Relaxed structures from a DFT study of interstitial Co in GeTe (R3m)

They can include metastable forms and reference structures, such as a clean host or a free molecule. Learned potentials proposed many of the starting structures, and made any amorphous part.

A periodic cell (CoGe50Te50, charge -2, atomic moments summing to 0.6 μB), relaxed in r2SCAN+rVV10:
101
Lattice="10.4285 -6.0209 -7.205 0 12.0418 -7.205 10.4285 6.0209 7.205" pbc="T T T"
Ge 10.386 3.562 -10.882
Ge 8.313 7.179 -10.892
Ge 12.48 7.153 -10.864
Te 10.417 -1.16 -9.377
Te 8.334 2.443 -9.357
Te 12.492 2.477 -9.398
Te 6.254 6.065 -9.366
Te 10.391 6.084 -9.373
Te 14.59 6.085 -9.382
Te 8.354 9.687 -9.355
Te 12.517 9.677 -9.378
Te 16.662 9.676 -9.378
Te 4.166 9.678 -9.328
Ge 12.448 4.765 -7.412
Ge 8.38 4.723 -7.254
Ge 10.434 1.118 -7.249
Ge 14.6 8.328 -7.23
Ge 6.265 8.365 -7.214
Ge 10.459 8.369 -7.244
Ge 4.175 11.943 -7.22
Ge 12.53 11.973 -7.202
Ge 16.666 11.979 -7.204
Te 14.589 3.674 -6.036
Te 12.539 0.052 -5.787
Te 6.26 3.693 -5.754
Te 10.455 3.651 -5.778
Te 12.504 7.249 -5.766
Te 4.167 7.274 -5.757
Te 16.684 7.254 -5.769
Te 2.063 10.89 -5.766
Te 6.271 10.886 -5.766
Te 10.44 -3.562 -5.73
Te 8.36 0.043 -5.736
Te 8.382 7.262 -5.745
Te 10.407 10.875 -5.717
Te 14.594 10.865 -5.707
Te 18.779 10.877 -5.718
Ge 14.598 -1.336 -3.716
Ge 2.086 5.942 -3.663
Ge 6.255 5.948 -3.656
Ge 10.401 5.925 -3.708
Ge 18.802 5.925 -3.702
Ge 4.168 9.58 -3.693
Ge 8.386 9.579 -3.671
Ge 6.282 13.181 -3.659
Ge 10.449 13.19 -3.667
Ge 6.267 -1.267 -3.607
Ge 10.439 -1.226 -3.61
Ge 4.176 2.304 -3.645
Ge 8.395 2.301 -3.606
Ge 12.847 2.534 -3.566
Ge 16.308 2.556 -3.582
Ge 14.592 5.582 -3.636
Ge 12.549 9.532 -3.613
Ge 16.653 9.528 -3.615
Ge 14.602 13.154 -3.631
Te 2.075 1.237 -2.153
Te 6.259 1.236 -2.154
Co 14.565 3.606 -2.194
Te 4.164 4.837 -2.19
Te 8.342 4.859 -2.177
Te 6.263 8.5 -2.19
Te 8.364 12.104 -2.171
Te 12.508 12.088 -2.16
Te 10.477 1.282 -2.121
Te 18.713 1.275 -2.118
Te 14.595 8.425 -2.122
Te 10.426 8.467 -2.147
Te 10.408 15.707 -2.147
Te 14.595 1.07 -1.957
Te 12.389 4.928 -1.968
Te 16.783 4.919 -1.977
Ge 6.311 10.78 -0.187
Ge 8.417 -0.018 -0.067
Ge 4.168 7.116 -0.148
Ge 10.392 10.746 -0.052
Ge 14.601 10.71 -0.099
Ge 10.428 3.526 -0.037
Ge 18.759 3.519 -0.041
Ge 2.082 3.58 -0.008
Ge 6.258 3.585 -0.01
Ge 8.332 7.147 -0.036
Ge 12.51 7.181 0.021
Ge 16.69 7.178 0.016
Ge 8.315 14.392 -0.036
Ge 12.512 14.391 -0.005
Ge 14.593 3.586 0.087
Te 6.21 6.074 1.42
Te 8.308 9.671 1.427
Te 12.477 2.435 1.479
Te 16.708 2.432 1.485
Te 4.168 2.463 1.457
Te 8.307 2.462 1.481
Te 10.391 6.07 1.475
Te 14.593 6.08 1.498
Te 12.499 9.717 1.453
Te 10.382 13.287 1.461
Ge 8.338 4.798 3.6
Ge 12.505 4.755 3.604
Ge 10.372 8.316 3.608
Ge 10.347 6.005 7.129

A periodic cell (CoGe50Te50, atomic moments summing to 1 μB), relaxed in r2SCAN+rVV10:
101
Lattice="10.4285 -6.0209 -7.205 0 12.0418 -7.205 10.4285 6.0209 7.205" pbc="T T T"
Ge 12.529 7.067 -10.931
Ge 10.437 3.549 -10.815
Ge 8.355 7.182 -10.814
Te 10.446 6.071 -9.371
Te 14.597 6.064 -9.367
Te 10.439 -1.137 -9.336
Te 8.345 2.467 -9.33
Te 12.521 2.467 -9.341
Te 6.265 6.085 -9.34
Te 12.528 9.532 -9.315
Te 4.177 9.688 -9.343
Te 8.35 9.701 -9.3
Te 16.692 9.699 -9.296
Ge 10.439 1.16 -7.188
Ge 8.37 4.776 -7.225
Ge 12.532 4.753 -7.217
Ge 6.294 8.398 -7.211
Ge 10.439 8.372 -7.208
Ge 14.614 8.375 -7.208
Ge 4.191 12.01 -7.203
Ge 8.35 11.998 -7.232
Ge 16.706 11.992 -7.227
Ge 12.52 12.022 -7.149
Te 10.436 10.9 -5.757
Te 14.599 10.9 -5.764
Te 10.443 -3.567 -5.745
Te 12.526 0.048 -5.719
Te 8.349 0.056 -5.723
Te 6.286 3.674 -5.738
Te 10.434 3.676 -5.739
Te 14.611 3.675 -5.738
Te 4.184 7.279 -5.738
Te 8.345 7.275 -5.724
Te 12.524 7.275 -5.731
Te 16.695 7.278 -5.719
Te 2.096 10.888 -5.742
Te 6.254 10.9 -5.725
Te 18.785 10.899 -5.723
Ge 8.277 2.38 -3.705
Ge 16.776 2.376 -3.683
Ge 6.282 -1.268 -3.6
Ge 4.168 2.367 -3.616
Ge 2.101 5.976 -3.611
Ge 6.264 5.976 -3.61
Ge 10.452 5.971 -3.594
Ge 14.606 5.964 -3.589
Ge 18.792 5.972 -3.609
Ge 4.193 9.57 -3.612
Ge 8.353 9.588 -3.596
Ge 12.53 9.572 -3.611
Ge 16.706 9.59 -3.595
Ge 6.272 13.207 -3.608
Ge 10.44 13.213 -3.594
Ge 14.614 13.208 -3.597
Ge 10.507 -1.229 -3.519
Ge 14.556 -1.232 -3.524
Ge 12.525 2.32 -3.515
Co 12.493 0.048 -2.312
Te 6.255 1.269 -2.159
Te 2.093 1.252 -2.135
Te 14.72 1.333 -2.06
Te 18.788 1.266 -2.144
Te 10.312 1.355 -2.054
Te 4.177 4.88 -2.133
Te 8.341 4.881 -2.139
Te 12.519 4.89 -2.082
Te 16.7 4.881 -2.131
Te 6.268 8.49 -2.126
Te 10.435 8.491 -2.139
Te 14.608 8.492 -2.139
Te 8.347 12.102 -2.133
Te 12.522 12.098 -2.119
Te 10.438 15.712 -2.136
Ge 2.099 3.56 -0.015
Ge 6.268 3.558 -0.009
Ge 10.431 3.585 -0.003
Ge 14.627 3.576 -0.005
Ge 18.789 3.554 -0.006
Ge 4.195 7.18 0.014
Ge 8.35 7.168 -0.007
Ge 12.528 7.167 -0.003
Ge 16.709 7.166 -0.011
Ge 6.262 10.794 -0.009
Ge 10.453 10.789 0.008
Ge 14.605 10.789 0.001
Ge 8.335 14.416 0.004
Ge 12.531 14.366 -0.008
Ge 10.436 18.03 0.005
Te 12.521 2.455 1.438
Te 4.172 2.458 1.458
Te 8.338 2.472 1.473
Te 16.704 2.467 1.475
Te 6.271 6.075 1.48
Te 10.433 6.103 1.49
Te 14.611 6.099 1.484
Te 8.336 9.694 1.471
Te 12.521 9.706 1.48
Te 10.434 13.301 1.472
Ge 8.348 4.754 3.614
Ge 12.528 4.776 3.604
Ge 10.458 8.387 3.594

A periodic cell (CoGe50Te50, charge +2, atomic moments summing to 2.7 μB), relaxed in r2SCAN+rVV10:
101
Lattice="10.4285 -6.0209 -7.205 0 12.0418 -7.205 10.4285 6.0209 7.205" pbc="T T T"
Ge 10.451 6.044 -14.3
Ge 10.447 3.531 -10.839
Ge 8.347 7.232 -10.784
Ge 12.519 7.176 -10.849
Te 16.689 9.673 -9.492
Te 10.423 -1.155 -9.379
Te 8.34 2.455 -9.365
Te 12.524 2.454 -9.351
Te 6.244 6.083 -9.357
Te 10.435 6.085 -9.358
Te 14.602 6.073 -9.39
Te 4.165 9.706 -9.366
Te 12.517 9.709 -9.368
Te 8.344 9.736 -9.318
Co 18.717 10.857 -8.166
Ge 6.255 8.334 -7.257
Ge 10.445 8.341 -7.259
Ge 14.602 8.366 -7.298
Ge 4.189 11.999 -7.25
Ge 10.423 1.129 -7.246
Ge 8.354 4.737 -7.243
Ge 12.524 4.753 -7.24
Ge 8.351 11.955 -7.245
Ge 12.505 12 -7.25
Ge 16.653 12.071 -7.107
Te 10.424 -3.527 -5.753
Te 8.341 0.043 -5.772
Te 12.517 0.05 -5.774
Te 6.26 3.658 -5.767
Te 10.431 3.658 -5.766
Te 14.615 3.669 -5.77
Te 4.153 7.277 -5.787
Te 8.344 7.271 -5.774
Te 12.532 7.279 -5.789
Te 16.686 7.298 -5.805
Te 2.09 10.894 -5.764
Te 6.251 10.886 -5.776
Te 10.434 10.892 -5.771
Te 14.595 10.893 -5.768
Te 18.771 10.95 -5.551
Ge 14.565 -1.205 -3.679
Ge 16.661 2.336 -3.664
Ge 6.263 5.949 -3.667
Ge 10.434 5.947 -3.665
Ge 18.778 5.957 -3.654
Ge 8.35 9.537 -3.667
Ge 6.274 13.124 -3.7
Ge 10.421 13.142 -3.685
Ge 6.265 -1.224 -3.597
Ge 10.43 -1.226 -3.601
Ge 4.167 2.36 -3.629
Ge 8.351 2.366 -3.646
Ge 12.533 2.359 -3.617
Ge 2.083 5.969 -3.642
Ge 14.62 5.964 -3.642
Ge 4.171 9.564 -3.643
Ge 12.521 9.563 -3.639
Ge 16.672 9.55 -3.629
Ge 14.603 13.198 -3.643
Te 10.404 15.709 -2.269
Te 6.25 1.28 -2.161
Te 10.437 1.277 -2.153
Te 18.777 1.255 -2.207
Te 4.157 4.871 -2.185
Te 8.343 4.876 -2.185
Te 12.528 4.87 -2.183
Te 16.694 4.867 -2.173
Te 6.257 8.476 -2.18
Te 10.431 8.475 -2.173
Te 8.339 12.109 -2.161
Te 12.511 12.097 -2.181
Te 14.629 1.247 -2.134
Te 2.069 1.251 -2.145
Te 14.586 8.469 -2.144
Ge 18.78 3.562 -0.07
Ge 4.155 7.189 -0.053
Ge 12.539 7.19 -0.051
Ge 6.265 10.765 -0.058
Ge 10.43 10.768 -0.058
Ge 8.336 14.339 -0.07
Ge 12.525 14.392 -0.089
Ge 2.107 3.573 -0.041
Ge 6.25 3.568 -0.044
Ge 10.445 3.565 -0.049
Ge 14.585 3.576 -0.047
Ge 16.702 7.149 -0.04
Ge 8.346 7.189 -0.048
Ge 14.611 10.771 -0.035
Te 4.172 2.481 1.432
Te 8.34 2.461 1.401
Te 12.511 2.479 1.431
Te 16.686 2.491 1.439
Te 6.243 6.098 1.413
Te 10.436 6.098 1.413
Te 14.594 6.069 1.435
Te 8.342 9.695 1.425
Te 12.497 9.689 1.437
Te 10.416 13.329 1.393
Ge 8.346 4.727 3.348
Ge 12.554 4.814 3.532
Ge 10.479 8.358 3.53

A periodic cell (CoGe50Te50, charge +1, atomic moments summing to 1.9 μB), relaxed in r2SCAN+rVV10:
101
Lattice="10.4285 -6.0209 -7.205 0 12.0418 -7.205 10.4285 6.0209 7.205" pbc="T T T"
Ge 10.438 3.593 -10.841
Ge 8.34 7.228 -10.838
Ge 12.506 7.215 -10.843
Te 10.423 -1.224 -9.38
Te 8.339 2.393 -9.376
Te 12.513 2.397 -9.374
Te 6.249 6.009 -9.377
Te 10.429 6.009 -9.378
Te 14.592 6.001 -9.387
Te 4.178 9.636 -9.39
Te 8.339 9.636 -9.367
Te 12.496 9.634 -9.389
Te 16.57 9.577 -9.435
Co 18.753 10.554 -8.349
Ge 14.585 8.421 -7.265
Ge 10.411 1.204 -7.248
Ge 8.339 4.804 -7.237
Ge 12.509 4.808 -7.236
Ge 6.248 8.403 -7.238
Ge 10.429 8.404 -7.239
Te 10.424 -3.584 -5.754
Te 8.34 0 -5.78
Te 12.508 0.004 -5.779
Te 6.257 3.607 -5.779
Te 10.421 3.607 -5.777
Te 14.603 3.602 -5.763
Te 4.168 7.209 -5.773
Te 8.339 7.223 -5.765
Te 12.506 7.208 -5.771
Te 16.677 7.217 -5.794
Te 2.097 10.817 -5.762
Te 6.255 10.82 -5.782
Te 10.424 10.822 -5.781
Te 14.586 10.817 -5.765
Te 18.77 10.87 -5.701
Ge 14.529 -1.158 -3.692
Ge 6.254 13.183 -3.673
Ge 10.419 13.189 -3.667
Ge 6.268 -1.206 -3.629
Ge 10.408 -1.207 -3.628
Ge 4.183 2.41 -3.634
Ge 8.342 2.414 -3.628
Ge 12.493 2.409 -3.628
Ge 16.648 2.381 -3.645
Ge 2.09 6.001 -3.621
Ge 6.256 6.008 -3.639
Ge 10.422 6.004 -3.635
Ge 14.585 6.001 -3.619
Ge 18.767 5.997 -3.633
Ge 4.163 9.617 -3.638
Ge 8.339 9.586 -3.632
Ge 12.514 9.62 -3.638
Ge 16.665 9.612 -3.63
Ge 14.598 13.234 -3.637
Te 2.101 1.207 -2.171
Te 6.258 1.211 -2.168
Te 10.421 1.208 -2.16
Te 14.58 1.202 -2.171
Te 18.768 1.174 -2.17
Te 4.17 4.814 -2.169
Te 8.337 4.812 -2.168
Te 12.508 4.813 -2.162
Te 16.683 4.796 -2.176
Te 6.258 8.414 -2.172
Te 10.422 8.416 -2.17
Te 14.59 8.415 -2.165
Te 12.513 12.025 -2.178
Te 8.337 12.059 -2.154
Te 10.529 15.609 -2.224
Ge 12.52 14.443 -0.058
Ge 0.049 0.035 0.002
Ge 4.176 -0.016 -0.033
Ge 8.337 -0.031 -0.042
Ge 12.502 -0.016 -0.03
Ge 16.629 0.033 0.002
Ge 2.088 3.614 -0.029
Ge 6.252 3.59 -0.028
Ge 10.423 3.591 -0.03
Ge 14.589 3.611 -0.026
Ge 18.764 3.619 -0.037
Ge 4.164 7.216 -0.036
Ge 8.34 7.214 -0.031
Ge 12.51 7.215 -0.038
Ge 16.697 7.223 -0.042
Ge 6.247 10.798 -0.034
Ge 10.427 10.799 -0.04
Ge 14.596 10.83 -0.032
Ge 8.337 14.282 -0.049
Te 4.168 2.399 1.428
Te 8.338 2.377 1.423
Te 12.507 2.4 1.432
Te 6.242 6.017 1.427
Te 10.434 6.018 1.424
Te 14.595 6.024 1.425
Te 8.34 9.62 1.432
Te 12.5 9.622 1.436
Te 10.428 13.241 1.41
Te 16.68 2.43 1.45
Ge 8.341 4.782 3.516
Ge 12.575 4.87 3.513
Ge 10.457 8.403 3.56

A periodic cell (CoGe50Te50, charge -1), relaxed in r2SCAN+rVV10:
101
Lattice="10.4285 -6.0209 -7.205 0 12.0418 -7.205 10.4285 6.0209 7.205" pbc="T T T"
Ge 10.426 3.599 -10.86
Ge 8.345 7.229 -10.849
Ge 12.528 7.239 -10.847
Te 10.443 -1.203 -9.367
Te 8.347 2.398 -9.386
Te 12.52 2.42 -9.38
Te 6.262 6.02 -9.379
Te 10.434 6.02 -9.385
Te 14.603 6.018 -9.376
Te 4.161 9.647 -9.376
Te 8.348 9.637 -9.375
Te 12.535 9.646 -9.38
Te 16.697 9.631 -9.361
Ge 8.349 4.791 -7.304
Ge 6.235 8.445 -7.301
Ge 10.46 8.445 -7.303
Ge 10.438 1.23 -7.223
Ge 12.52 4.822 -7.235
Ge 2.107 8.414 -7.219
Ge 14.59 8.419 -7.219
Te 8.351 7.226 -5.908
Te 10.438 -3.605 -5.766
Te 8.345 0.03 -5.751
Te 6.272 3.625 -5.777
Te 10.425 3.623 -5.777
Te 4.185 7.237 -5.773
Te 12.511 7.235 -5.774
Te 2.109 10.835 -5.754
Te 6.263 10.827 -5.769
Te 10.432 10.827 -5.772
Te 14.585 10.837 -5.753
Te 18.772 10.838 -5.762
Te 12.484 0.002 -5.731
Te 14.592 3.623 -5.745
Te 16.678 7.257 -5.729
Ge 8.348 2.336 -3.716
Ge 4.132 9.663 -3.7
Ge 12.565 9.664 -3.698
Ge 6.247 -1.2 -3.636
Ge 10.448 -1.201 -3.641
Ge 14.621 -1.183 -3.622
Ge 16.677 2.422 -3.605
Ge 4.189 2.462 -3.602
Ge 12.509 2.455 -3.606
Ge 2.134 6.013 -3.607
Ge 14.561 6.013 -3.606
Ge 18.775 6.007 -3.626
Ge 6.478 6.149 -3.55
Ge 10.235 6.137 -3.551
Ge 16.694 9.619 -3.648
Ge 6.299 13.217 -3.6
Ge 10.397 13.214 -3.598
Ge 14.596 13.259 -3.632
Ge 8.346 9.368 -3.539
Te 2.099 1.221 -2.152
Te 6.27 1.208 -2.172
Te 10.426 1.205 -2.173
Te 14.601 1.223 -2.157
Te 16.679 4.82 -2.162
Co 8.331 7.271 -2.153
Te 14.602 8.439 -2.171
Te 12.52 12.037 -2.167
Te 10.426 15.648 -2.152
Te 18.772 1.212 -2.127
Te 12.473 4.846 -2.128
Te 4.225 4.853 -2.129
Te 8.347 11.987 -2.118
Te 8.351 4.715 -2.05
Te 6.136 8.499 -1.999
Te 10.547 8.489 -2.011
Ge 4.206 -0.001 -0.015
Ge 8.347 -0.003 -0.02
Ge 12.491 0 -0.016
Ge 16.698 0.008 -0.015
Ge 2.129 3.645 -0.031
Ge 6.258 3.619 -0.003
Ge 10.438 3.613 -0.002
Ge 14.564 3.648 -0.029
Ge 18.774 3.595 -0.014
Ge 4.172 7.218 -0.003
Ge 12.525 7.218 0
Ge 16.68 7.253 -0.015
Ge 6.268 10.838 -0.006
Ge 10.428 10.837 -0.003
Ge 14.603 10.842 -0.024
Ge 8.343 14.403 -0.031
Ge 8.347 7.228 0.098
Te 16.683 2.414 1.44
Te 4.166 2.398 1.468
Te 8.348 2.4 1.466
Te 12.531 2.399 1.469
Te 6.242 6.013 1.467
Te 10.454 6.011 1.466
Te 14.633 6.026 1.478
Te 12.531 9.641 1.467
Te 8.349 9.656 1.468
Te 10.445 13.275 1.471
Ge 8.349 4.806 3.608
Ge 12.5 4.838 3.587
Ge 10.446 8.437 3.606
Ge 10.423 6.027 7.192

A periodic cell (CoGe50Te50, charge -3), relaxed in r2SCAN+rVV10:
101
Lattice="10.4285 -6.0209 -7.205 0 12.0418 -7.205 10.4285 6.0209 7.205" pbc="T T T"
Ge 10.432 3.597 -10.909
Ge 8.317 7.22 -10.873
Ge 12.542 7.22 -10.874
Te 10.424 -1.235 -9.38
Te 8.332 2.401 -9.399
Te 12.516 2.403 -9.398
Te 6.234 6.022 -9.38
Te 10.426 6.019 -9.399
Te 14.614 6.02 -9.373
Te 4.169 9.629 -9.357
Te 8.349 9.63 -9.375
Te 12.501 9.632 -9.378
Te 16.676 9.629 -9.356
Ge 10.431 1.12 -7.41
Ge 8.281 4.834 -7.386
Ge 12.579 4.827 -7.416
Ge 6.289 8.41 -7.235
Ge 10.427 8.394 -7.233
Ge 14.56 8.402 -7.24
Te 10.432 3.596 -6.035
Te 8.368 0.014 -5.779
Te 12.48 0.013 -5.774
Te 6.275 3.619 -5.778
Te 14.566 3.622 -5.777
Te 8.341 7.183 -5.775
Te 12.508 7.173 -5.78
Te 16.648 7.204 -5.751
Te 2.095 10.838 -5.759
Te 18.748 10.838 -5.766
Te 10.424 -3.586 -5.75
Te 4.199 7.205 -5.75
Te 6.236 10.813 -5.737
Te 10.425 10.808 -5.743
Te 14.607 10.81 -5.746
Ge 10.426 -1.258 -3.701
Ge 8.737 2.607 -3.654
Ge 12.114 2.621 -3.682
Ge 10.442 5.601 -3.65
Ge 2.075 5.969 -3.678
Ge 6.236 6.026 -3.682
Ge 14.602 6.017 -3.687
Ge 18.772 5.974 -3.67
Ge 4.195 9.643 -3.667
Ge 16.661 9.633 -3.661
Ge 6.29 13.258 -3.695
Ge 14.562 13.255 -3.678
Ge 6.252 -1.162 -3.605
Ge 14.597 -1.158 -3.606
Ge 4.21 2.367 -3.595
Ge 16.635 2.369 -3.597
Ge 8.388 9.6 -3.6
Ge 12.465 9.596 -3.606
Ge 10.421 13.224 -3.62
Co 10.453 3.644 -2.259
Te 2.077 1.199 -2.15
Te 18.764 1.196 -2.15
Te 4.174 4.81 -2.164
Te 16.671 4.811 -2.167
Te 6.256 8.416 -2.163
Te 14.591 8.414 -2.167
Te 8.334 12.034 -2.155
Te 12.507 12.032 -2.156
Te 6.289 1.219 -2.111
Te 14.54 1.227 -2.129
Te 10.425 8.376 -2.113
Te 10.423 15.647 -2.131
Te 10.416 1.063 -1.974
Te 8.218 4.882 -1.94
Te 12.644 4.905 -1.92
Ge 4.258 0.043 -0.101
Ge 16.599 0.038 -0.098
Ge 10.423 10.736 -0.08
Ge 8.343 0 -0.02
Ge 12.516 -0.004 -0.015
Ge 2.096 3.637 -0.03
Ge 6.263 3.596 -0.021
Ge 10.419 3.596 0.041
Ge 14.594 3.595 -0.011
Ge 18.754 3.637 -0.03
Ge 4.156 7.224 -0.029
Ge 8.353 7.203 -0.023
Ge 12.499 7.203 -0.02
Ge 16.694 7.224 -0.027
Ge 6.233 10.806 -0.025
Ge 14.612 10.805 -0.025
Ge 8.342 14.441 -0.01
Ge 12.498 14.448 -0.005
Ge 10.426 18.033 0
Te 10.42 13.229 1.444
Te 4.14 2.394 1.473
Te 8.296 2.377 1.505
Te 12.538 2.385 1.492
Te 16.711 2.393 1.473
Te 6.238 6.02 1.466
Te 10.425 6.044 1.497
Te 14.613 6.023 1.471
Te 8.328 9.654 1.479
Te 12.514 9.667 1.486
Ge 10.421 8.373 3.514
Ge 8.324 4.812 3.584
Ge 12.52 4.813 3.588

A periodic cell (CoGe50Te50, atomic moments summing to 1 μB), relaxed in r2SCAN+rVV10:
101
Lattice="10.4285 -6.0209 -7.205 0 12.0418 -7.205 10.4285 6.0209 7.205" pbc="T T T"
Ge 12.527 7.11 -10.913
Ge 10.436 3.602 -10.813
Ge 8.354 7.245 -10.801
Te 10.443 -1.202 -9.351
Te 10.444 6.008 -9.361
Te 14.608 6.005 -9.362
Te 8.353 2.414 -9.334
Te 12.526 2.408 -9.34
Te 6.267 6.029 -9.346
Te 12.539 9.505 -9.319
Te 4.179 9.635 -9.344
Te 8.356 9.637 -9.298
Te 16.707 9.631 -9.3
Ge 10.431 -6.001 -7.201
Ge 8.35 -2.4 -7.205
Ge 12.525 -2.4 -7.192
Ge 6.27 1.204 -7.201
Ge 10.432 1.213 -7.194
Ge 14.614 1.217 -7.192
Ge 4.168 4.834 -7.204
Ge 8.369 4.825 -7.204
Ge 12.525 4.82 -7.202
Ge 16.676 4.826 -7.204
Ge 6.284 8.447 -7.201
Ge 10.443 8.424 -7.213
Ge 14.61 8.419 -7.212
Ge 18.767 8.443 -7.196
Ge 12.523 12.055 -7.152
Te 6.27 3.618 -5.755
Te 10.447 10.844 -5.774
Te 14.604 10.843 -5.777
Te 10.44 -3.609 -5.741
Te 8.345 0.009 -5.74
Te 12.525 0.009 -5.714
Te 10.434 3.614 -5.739
Te 14.615 3.614 -5.738
Te 4.183 7.225 -5.742
Te 8.354 7.227 -5.735
Te 12.525 7.226 -5.736
Te 16.7 7.221 -5.732
Te 2.096 10.845 -5.747
Te 6.249 10.835 -5.722
Te 18.796 10.835 -5.727
Ge 8.276 2.448 -3.69
Ge 16.771 2.45 -3.687
Ge 6.28 -1.208 -3.595
Ge 4.173 2.416 -3.617
Ge 2.094 6.029 -3.615
Ge 6.262 6.033 -3.608
Ge 10.452 6.023 -3.587
Ge 14.595 6.019 -3.586
Ge 18.791 6.037 -3.603
Ge 4.186 9.626 -3.61
Ge 8.345 9.644 -3.591
Ge 12.525 9.638 -3.601
Ge 16.702 9.639 -3.592
Ge 6.27 13.259 -3.592
Ge 10.434 13.255 -3.602
Ge 14.615 13.259 -3.602
Ge 10.493 -1.177 -3.523
Ge 14.572 -1.184 -3.533
Ge 12.521 2.359 -3.501
Co 12.492 0.062 -2.327
Te 18.792 1.217 -2.15
Te 8.342 4.826 -2.152
Te 2.101 1.218 -2.13
Te 6.255 1.213 -2.15
Te 10.285 1.294 -2.054
Te 14.748 1.27 -2.075
Te 4.179 4.824 -2.145
Te 12.523 4.828 -2.08
Te 16.708 4.822 -2.149
Te 6.266 8.432 -2.127
Te 10.444 8.44 -2.137
Te 14.605 8.439 -2.135
Te 8.359 12.051 -2.139
Te 12.525 12.053 -2.125
Te 10.438 15.651 -2.14
Ge 4.192 0.016 0.008
Ge 8.342 0.006 -0.005
Ge 16.708 0.01 -0.006
Ge 6.272 3.621 -0.002
Ge 10.427 3.622 -0.005
Ge 14.618 3.618 -0.007
Ge 8.355 7.223 0.005
Ge 12.525 7.207 0.008
Ge 10.452 10.856 0.006
Ge 12.527 14.42 0.001
Te 12.523 2.406 1.44
Te 4.184 2.411 1.466
Te 8.344 2.414 1.474
Te 16.703 2.418 1.469
Te 6.273 6.03 1.458
Te 10.439 6.044 1.481
Te 14.616 6.035 1.476
Te 8.347 9.641 1.461
Te 12.524 9.642 1.468
Te 10.442 13.245 1.465
Ge 8.344 4.818 3.605
Ge 12.52 4.839 3.615
Ge 10.45 8.433 3.589

A periodic cell (CoGe50Te50, charge +2, atomic moments summing to 2.6 μB), relaxed in r2SCAN+rVV10:
101
Lattice="10.4285 -6.0209 -7.205 0 12.0418 -7.205 10.4285 6.0209 7.205" pbc="T T T"
Ge 10.474 6.053 -14.354
Ge 10.458 3.6 -10.81
Ge 12.515 7.234 -10.845
Ge 8.343 7.264 -10.814
Te 16.675 9.634 -9.475
Te 10.431 -1.205 -9.389
Te 8.345 2.406 -9.366
Te 12.539 2.404 -9.35
Te 6.253 6.032 -9.369
Te 10.437 6.032 -9.373
Te 14.604 6.023 -9.389
Te 4.172 9.646 -9.388
Te 12.515 9.649 -9.384
Te 8.346 9.669 -9.344
Co 18.747 10.809 -8.174
Ge 14.592 8.428 -7.28
Ge 10.411 1.202 -7.242
Ge 8.345 4.815 -7.231
Ge 12.511 4.827 -7.241
Ge 6.251 8.422 -7.239
Ge 10.439 8.424 -7.24
Ge 16.64 12.068 -7.154
Te 10.421 -3.596 -5.774
Te 8.346 -0.013 -5.783
Te 12.514 0 -5.776
Te 6.259 3.61 -5.78
Te 10.433 3.608 -5.775
Te 14.605 3.617 -5.778
Te 4.162 7.232 -5.786
Te 8.347 7.237 -5.766
Te 12.528 7.232 -5.782
Te 16.678 7.229 -5.792
Te 2.095 10.828 -5.775
Te 6.258 10.843 -5.777
Te 10.437 10.846 -5.775
Te 14.598 10.824 -5.779
Te 18.78 10.846 -5.583
Ge 14.556 -1.155 -3.679
Ge 16.642 2.407 -3.663
Ge 6.271 13.193 -3.675
Ge 10.41 13.201 -3.668
Ge 6.265 -1.19 -3.621
Ge 10.422 -1.19 -3.617
Ge 4.176 2.416 -3.634
Ge 8.344 2.419 -3.648
Ge 12.516 2.414 -3.631
Ge 2.095 6.021 -3.623
Ge 6.266 6.011 -3.65
Ge 10.424 6.009 -3.642
Ge 14.592 6.018 -3.623
Ge 18.771 6.02 -3.638
Ge 4.175 9.626 -3.624
Ge 8.346 9.612 -3.63
Ge 12.519 9.628 -3.623
Ge 16.661 9.623 -3.608
Ge 14.601 13.255 -3.639
Te 18.776 1.195 -2.251
Te 10.427 15.665 -2.262
Te 2.082 1.203 -2.153
Te 6.255 1.215 -2.176
Te 10.436 1.22 -2.177
Te 14.618 1.199 -2.153
Te 4.173 4.819 -2.178
Te 8.343 4.818 -2.185
Te 12.52 4.815 -2.174
Te 16.687 4.814 -2.182
Te 6.266 8.424 -2.181
Te 10.428 8.429 -2.181
Te 12.512 12.048 -2.185
Te 14.586 8.419 -2.145
Te 8.34 12.07 -2.149
Ge 18.774 3.616 -0.082
Ge 12.527 14.451 -0.077
Ge 4.188 0.011 -0.039
Ge 8.347 -0.028 -0.042
Ge 12.504 0.017 -0.039
Ge 2.1 3.622 -0.04
Ge 6.252 3.617 -0.038
Ge 10.434 3.613 -0.039
Ge 14.591 3.619 -0.04
Ge 4.148 7.241 -0.042
Ge 8.343 7.238 -0.049
Ge 12.536 7.238 -0.048
Ge 16.708 7.22 -0.038
Ge 6.257 10.82 -0.041
Ge 10.43 10.821 -0.041
Ge 14.604 10.847 -0.038
Ge 8.339 14.352 -0.005
Te 4.177 2.416 1.424
Te 8.343 2.407 1.41
Te 12.514 2.419 1.424
Te 16.702 2.416 1.422
Te 6.248 6.035 1.409
Te 10.44 6.034 1.403
Te 14.602 6.02 1.425
Te 8.344 9.632 1.423
Te 12.511 9.636 1.428
Te 10.437 13.257 1.407
Ge 8.338 4.8 3.374
Ge 12.553 4.869 3.531
Ge 10.481 8.428 3.542
